ScNbS4 (P-6m2)

This crystal was derived from ScVS4 (P-6m2; itself made from MoS2 by substitution) by replacing V by Nb.

Method
The DFT code relaxed the cell in PBE+D3(BJ), with the DFT code's soft PAW datasets, plane waves to 420 eV, Gaussian smearing of 0.1 eV.

Computing times, on virtual CPUs of a shared Intel Xeon (Granite Rapids) server
Method | k-points | One run
PBE+D3(BJ) | 12×12×3 | 29 s on 1 CPU
r2SCAN | 12×12×3 | 20 s on 1 CPU
HSEsol | 7×7×2 | 2.4 min on 1 CPU
One run is the wall time to compute the 6-atom cell from scratch, at fixed geometry with those k-points, plus any analysis of its bands, orbitals and charges, which differs between methods.

A machine-learned potential finds that this structure, once disturbed, distorts and gains at least 105 meV per atom. The density of states is a broadened average over interpolated bands, and can be 20% or more from the value at the Fermi level itself. The formation energy's elemental references include the S8 molecule.

Properties
Property | PBE+D3(BJ)
Formation energy (eV/atom) | −1.184
Volume per atom (Å³) | 19.32
Density of states at E_F (states/eV per atom) | 0.68

It has no band gap in PBE+D3(BJ), and the states at the Fermi level are mainly S p and Nb d.

Structure
The crystal is hexagonal (P-6m2). Its primitive cell in extended XYZ format, in Å:
6
Lattice="3.5205 0 0 -1.7603 3.0488 0 0 0 10.7981" pbc="T T T"
S 1.76 1.016 3.968
S 0 2.033 1.472
S 1.76 1.016 6.83
S 0 2.033 9.327
Sc 0 2.033 5.399
Nb 1.76 1.016 0